Relaxed structures: BiSbTe3

In BiSbTe3, one Bi atom in 7 was replaced by Ge, In or Pb. All runs used one cell of 35 atoms, in which the atoms and the lattice relaxed.

BiSbTe3 (R3m), relaxed in rVV10:
{"group": "R3m", "cell": {"a": 4.439, "c": 31.156}, "sites": [["Bi", "3a", 0, 0, 0.6012], ["Sb", "3a", 0, 0, 0.3992], ["Te", "3a", 0, 0, 0.0017], ["Te", "3a", 0, 0, 0.2112], ["Te", "3a", 0, 0, 0.7866]]}

Ge substituting for Bi in BiSbTe3 (R3m), 1 in 7, relaxed in rVV10:
{"group": "R3", "cell": {"a": 11.67, "c": 31.073}, "sites": [["Bi", "9b", 0.0519, 0.8099, 0.0656], ["Bi", "9b", 0.1416, 0.4254, 0.3991], ["Ge", "3a", 0, 0, 0.4036], ["Sb", "3a", 0, 0, 0.6004], ["Sb", "9b", 0.0457, 0.807, 0.2663], ["Sb", "9b", 0.1356, 0.4287, 0.6021], ["Te", "3a", 0, 0, 0.2122], ["Te", "3a", 0, 0, 0.7894], ["Te", "3a", 0, 0, 0.9985], ["Te", "9b", 0.0452, 0.8199, 0.4544], ["Te", "9b", 0.0457, 0.8088, 0.8793], ["Te", "9b", 0.0487, 0.8103, 0.6649], ["Te", "9b", 0.1428, 0.428, 0.2127], ["Te", "9b", 0.144, 0.4279, 0.7894], ["Te", "9b", 0.1453, 0.4319, 0.9982]]}

In substituting for Bi in BiSbTe3 (R3m), 1 in 7, relaxed in rVV10:
{"group": "R3", "cell": {"a": 11.705, "c": 31.089}, "sites": [["Bi", "9b", 0.049, 0.8099, 0.0658], ["Bi", "9b", 0.143, 0.4278, 0.3993], ["In", "3a", 0, 0, 0.3978], ["Sb", "3a", 0, 0, 0.6005], ["Sb", "9b", 0.0481, 0.8096, 0.2674], ["Sb", "9b", 0.1422, 0.4285, 0.6011], ["Te", "3a", 0, 0, 0.2129], ["Te", "3a", 0, 0, 0.7897], ["Te", "3a", 0, 0, 0.9982], ["Te", "9b", 0.0456, 0.8078, 0.8797], ["Te", "9b", 0.0459, 0.8154, 0.4533], ["Te", "9b", 0.0487, 0.8103, 0.6648], ["Te", "9b", 0.1417, 0.4276, 0.2131], ["Te", "9b", 0.1433, 0.4278, 0.7896], ["Te", "9b", 0.1469, 0.4337, 0.9995]]}

Pb substituting for Bi in BiSbTe3 (R3m), 1 in 7, relaxed in rVV10:
{"group": "R3", "cell": {"a": 11.73, "c": 31.08}, "sites": [["Bi", "9b", 0.0498, 0.2395, 0.2675], ["Bi", "9b", 0.1409, 0.7128, 0.6005], ["Pb", "3a", 0, 0, 0.5997], ["Sb", "3a", 0, 0, 0.3999], ["Sb", "9b", 0.0461, 0.2379, 0.0659], ["Sb", "9b", 0.1428, 0.7145, 0.3997], ["Te", "3a", 0, 0, 0.0024], ["Te", "3a", 0, 0, 0.2104], ["Te", "3a", 0, 0, 0.7872], ["Te", "9b", 0.0457, 0.2374, 0.8775], ["Te", "9b", 0.0484, 0.2382, 0.454], ["Te", "9b", 0.0487, 0.2418, 0.6695], ["Te", "9b", 0.1383, 0.7159, 0.2096], ["Te", "9b", 0.1424, 0.7131, 0.0019], ["Te", "9b", 0.1449, 0.7169, 0.7875]]}
